Relaxed structures: Pd3In

The amount of Lu in Pd3In was varied, by putting it in place of one Pd atom (site 1 of 2) in cells of 32, 20 and 8 atoms. In each cell the atoms and the lattice relaxed.

Pd3In (I4/mmm), relaxed in LDA (GPAW):
{"group": "I4/mmm", "cell": {"a": 4.046, "c": 7.422}, "sites": [["In", "2b", 0, 0, 0.5], ["Pd", "2a", 0, 0, 0], ["Pd", "4d", 0, 0.5, 0.25]]}

Pd3In (I4/mmm), relaxed in MS-PBEl (VASP):
{"group": "I4/mmm", "cell": {"a": 4.11, "c": 7.518}, "sites": [["In", "2b", 0, 0, 0.5], ["Pd", "2a", 0, 0, 0], ["Pd", "4d", 0, 0.5, 0.25]]}

Pd3In (I4/mmm), relaxed in SCAN (VASP):
{"group": "I4/mmm", "cell": {"a": 4.113, "c": 7.493}, "sites": [["In", "2b", 0, 0, 0.5], ["Pd", "2a", 0, 0, 0], ["Pd", "4d", 0, 0.5, 0.25]]}

Pd3In (I4/mmm), relaxed in optB88-vdW (SIESTA):
{"group": "I4/mmm", "cell": {"a": 4.184, "c": 7.574}, "sites": [["In", "2b", 0, 0, 0.5], ["Pd", "2a", 0, 0, 0], ["Pd", "4d", 0, 0.5, 0.25]]}

Lu substituting for Pd (site 1 of 2) in Pd3In (I4/mmm), 4.17% Lu, relaxed in r2SCAN (our DFT code):
{"group": "I4/mmm", "cell": {"a": 8.291, "c": 15.13}, "sites": [["In", "4d", 0, 0.5, 0.25], ["In", "4e", 0, 0, 0.248], ["In", "8h", 0.237, 0.237, 0.5], ["Lu", "2a", 0, 0, 0], ["Pd", "2b", 0, 0, 0.5], ["Pd", "4c", 0, 0.5, 0], ["Pd", "8f", 0.25, 0.25, 0.25], ["Pd", "16n", 0, 0.2505, 0.3719], ["Pd", "16n", 0, 0.2506, 0.122]]}

Lu substituting for Pd (site 1 of 2) in Pd3In (I4/mmm), 4.17% Lu, relaxed in PBEsol (our DFT code):
{"group": "I4/mmm", "cell": {"a": 8.212, "c": 15.085}, "sites": [["In", "4d", 0, 0.5, 0.25], ["In", "4e", 0, 0, 0.248], ["In", "8h", 0.2377, 0.2377, 0.5], ["Lu", "2a", 0, 0, 0], ["Pd", "2b", 0, 0, 0.5], ["Pd", "4c", 0, 0.5, 0], ["Pd", "8f", 0.25, 0.25, 0.25], ["Pd", "16n", 0, 0.2504, 0.3722], ["Pd", "16n", 0, 0.2511, 0.1223]]}

Lu substituting for Pd (site 1 of 2) in Pd3In (I4/mmm), 4.17% Lu, relaxed in MS-PBEl (VASP):
{"group": "I4/mmm", "cell": {"a": 8.261, "c": 15.143}, "sites": [["In", "4d", 0, 0.5, 0.25], ["In", "4e", 0, 0, 0.2474], ["In", "8h", 0.2374, 0.2374, 0.5], ["Lu", "2a", 0, 0, 0], ["Pd", "2b", 0, 0, 0.5], ["Pd", "4c", 0, 0.5, 0], ["Pd", "8f", 0.25, 0.25, 0.25], ["Pd", "16n", 0, 0.2502, 0.372], ["Pd", "16n", 0, 0.2517, 0.1223]]}

Lu substituting for Pd (site 1 of 2) in Pd3In (I4/mmm), 4.17% Lu, relaxed in HSE06 (our DFT code):
{"group": "I4/mmm", "cell": {"a": 8.326, "c": 15.062}, "sites": [["In", "4d", 0, 0.5, 0.25], ["In", "4e", 0, 0, 0.2487], ["In", "8h", 0.2359, 0.2359, 0.5], ["Lu", "2a", 0, 0, 0], ["Pd", "2b", 0, 0, 0.5], ["Pd", "4c", 0, 0.5, 0], ["Pd", "8f", 0.25, 0.25, 0.25], ["Pd", "16n", 0, 0.2499, 0.1217], ["Pd", "16n", 0, 0.2509, 0.3719]]}

Lu substituting for Pd (site 1 of 2) in Pd3In (I4/mmm), 6.67% Lu, relaxed in r2SCAN (our DFT code):
{"group": "I4/m", "cell": {"a": 9.273, "c": 7.635}, "sites": [["In", "2b", 0, 0, 0.5], ["In", "8h", 0.1033, 0.3166, 0], ["Lu", "2a", 0, 0, 0], ["Pd", "4d", 0, 0.5, 0.25], ["Pd", "8h", 0.0991, 0.2926, 0.5], ["Pd", "16i", 0.1013, 0.8002, 0.2393]]}

Lu substituting for Pd (site 1 of 2) in Pd3In (I4/mmm), 6.67% Lu, relaxed in PBEsol (our DFT code):
{"group": "I4/m", "cell": {"a": 9.193, "c": 7.598}, "sites": [["In", "2b", 0, 0, 0.5], ["In", "8h", 0.1031, 0.3156, 0], ["Lu", "2a", 0, 0, 0], ["Pd", "4d", 0, 0.5, 0.25], ["Pd", "8h", 0.0998, 0.2935, 0.5], ["Pd", "16i", 0.1012, 0.7999, 0.2408]]}

Lu substituting for Pd (site 1 of 2) in Pd3In (I4/mmm), 6.67% Lu, relaxed in MS-PBEl (VASP):
{"group": "I4/m", "cell": {"a": 9.258, "c": 7.613}, "sites": [["In", "2b", 0, 0, 0.5], ["In", "8h", 0.1039, 0.3152, 0], ["Lu", "2a", 0, 0, 0], ["Pd", "4d", 0, 0.5, 0.25], ["Pd", "8h", 0.0998, 0.2944, 0.5], ["Pd", "16i", 0.1011, 0.7996, 0.2414]]}

Lu substituting for Pd (site 1 of 2) in Pd3In (I4/mmm), 6.67% Lu, relaxed in HSE06 (our DFT code):
{"group": "I4/m", "cell": {"a": 9.304, "c": 7.621}, "sites": [["In", "2b", 0, 0, 0.5], ["In", "8h", 0.1039, 0.3181, 0], ["Lu", "2a", 0, 0, 0], ["Pd", "4d", 0, 0.5, 0.25], ["Pd", "8h", 0.0986, 0.2916, 0.5], ["Pd", "16i", 0.1013, 0.8004, 0.2378]]}

Lu substituting for Pd (site 1 of 2) in Pd3In (I4/mmm), 16.7% Lu, relaxed in r2SCAN (our DFT code):
8
Lattice="-2.2178 -2.2178 -3.1364 -2.2178 -2.2178 3.1364 -4.9319 4.9319 0" pbc="T T T"
Pd -2.357 0.14 -1.568
Pd -4.792 2.574 -1.568
In -2.218 -2.218 0
Lu 0 0 0
Pd -4.684 0.248 0
In -2.466 2.466 0
Pd -2.357 0.14 1.568
Pd -4.792 2.574 1.568

Lu substituting for Pd (site 1 of 2) in Pd3In (I4/mmm), 16.7% Lu, relaxed in PBEsol (our DFT code):
8
Lattice="-2.191 -2.191 -3.0986 -2.191 -2.191 3.0986 -4.9392 4.9392 0" pbc="T T T"
Pd -2.348 0.157 -1.549
Pd -4.783 2.592 -1.549
In -2.191 -2.191 0
Lu 0 0 0
Pd -4.661 0.279 0
In -2.47 2.47 0
Pd -2.348 0.157 1.549
Pd -4.783 2.592 1.549

Lu substituting for Pd (site 1 of 2) in Pd3In (I4/mmm), 16.7% Lu, relaxed in LDA (GPAW):
8
Lattice="-2.1577 -2.1577 -3.0514 -2.1577 -2.1577 3.0514 -4.9345 4.9345 0" pbc="T T T"
Pd -2.33 0.172 -1.526
Pd -4.762 2.605 -1.526
In -2.158 -2.158 0
Lu 0 0 0
Pd -4.625 0.31 0
In -2.467 2.467 0
Pd -2.33 0.172 1.526
Pd -4.762 2.605 1.526

Lu substituting for Pd (site 1 of 2) in Pd3In (I4/mmm), 16.7% Lu, relaxed in MS-PBEl (VASP):
8
Lattice="-2.209 -2.209 -3.124 -2.209 -2.209 3.124 -4.9556 4.9556 0" pbc="T T T"
Pd -2.366 0.157 -1.562
Pd -4.798 2.589 -1.562
In -2.209 -2.209 0
Lu 0 0 0
Pd -4.687 0.269 0
In -2.478 2.478 0
Pd -2.366 0.157 1.562
Pd -4.798 2.589 1.562

Lu substituting for Pd (site 1 of 2) in Pd3In (I4/mmm), 16.7% Lu, relaxed in SCAN (VASP):
8
Lattice="-2.1837 -2.1837 -3.0882 -2.1837 -2.1837 3.0882 -5.0183 5.0183 0" pbc="T T T"
Pd -2.356 0.173 -1.544
Pd -4.846 2.662 -1.544
In -2.184 -2.184 0
Lu 0 0 0
Pd -4.693 0.325 0
In -2.509 2.509 0
Pd -2.356 0.173 1.544
Pd -4.846 2.662 1.544

Lu substituting for Pd (site 1 of 2) in Pd3In (I4/mmm), 16.7% Lu, relaxed in HSE06 (our DFT code):
8
Lattice="-2.2306 -2.2306 -3.1545 -2.2306 -2.2306 3.1545 -4.9138 4.9138 0" pbc="T T T"
Pd -2.354 0.123 -1.577
Pd -4.79 2.56 -1.577
In -2.231 -2.231 0
Lu 0 0 0
Pd -4.687 0.226 0
In -2.457 2.457 0
Pd -2.354 0.123 1.577
Pd -4.79 2.56 1.577

Lu substituting for Pd (site 1 of 2) in Pd3In (I4/mmm), 16.7% Lu, relaxed in optB88-vdW (SIESTA):
8
Lattice="-2.2615 -2.2615 -3.1982 -2.2615 -2.2615 3.1982 -4.9121 4.9121 0" pbc="T T T"
Pd -2.369 0.108 -1.599
Pd -4.804 2.543 -1.599
In -2.261 -2.261 0
Lu 0 0 0
Pd -4.718 0.195 0
In -2.456 2.456 0
Pd -2.369 0.108 1.599
Pd -4.804 2.543 1.599
